Crystal record: MgGeO3 (P4mm)

MgGeO3 was built from MgHfO3 (P4mm; itself made from BaTiO3 by substitution) by replacing Hf by Ti, then replacing Ti by Ge.

We optimised the atoms and lattice with plane-wave PBE+D3(BJ) in VASP, keeping the symmetry. We then ran G0W0@LDA (ABINIT) on the result. For comparison we relaxed it with the machine-learned potential MACE-MPA-0+D3(BJ).

Computing times, on virtual CPUs of a shared server
Method | k-points | One run
PBE+D3(BJ) (VASP) | 7×7×6 | not given
HSE06 (VASP) | 4×4×3 | not given
G0W0@LDA (ABINIT) | 3×3×3 | 7.2 min on 6 CPUs
MACE-MPA-0+D3(BJ) | n/a | under 1 s on 1 CPU
One run is the wall time to compute the 5-atom cell from scratch, at fixed geometry with those k-points, plus any analysis of its bands, orbitals and charges, which differs between methods.

A machine-learned potential finds that this structure, once disturbed, distorts and gains at least 176 meV per atom. The G0W0@LDA k-mesh misses a band edge, which was reached by a step of 0.49 eV along the PBE+D3(BJ) bands.

Method | Band gap (eV) | Formation energy (eV/atom) | Volume per atom (Å³) | Harmonic-mean electron mass (m_e)
PBE+D3(BJ) | 1.32 | −1.939 | 11.40 | 0.238
G0W0@LDA | 3.53 | n/a | n/a | n/a
MACE-MPA-0+D3(BJ) | n/a | −2.093 | 11.25 | n/a

In PBE+D3(BJ) the gap is indirect; the valence edge is mainly O p; the conduction edge is mainly Ge s and O s.

A sample of this composition has been made, with a cell that fits R-3 (Hunt et al., 2020).

At 0 K, PBE+D3(BJ) finds it unstable, with imaginary vibration at the zone centre (down to 64i cm⁻¹).

The crystal is tetragonal (P4mm). Its primitive cell in fractional coordinates:
a, b, c = 3.493, 3.493, 4.672 Å; α, β, γ = 90°, 90°, 90°
O 0 0.5 0.9861
O 0.5 0 0.9861
O 0 0 0.5087
Mg 0.5 0.5 0.7433
Ge 0 0 0.1358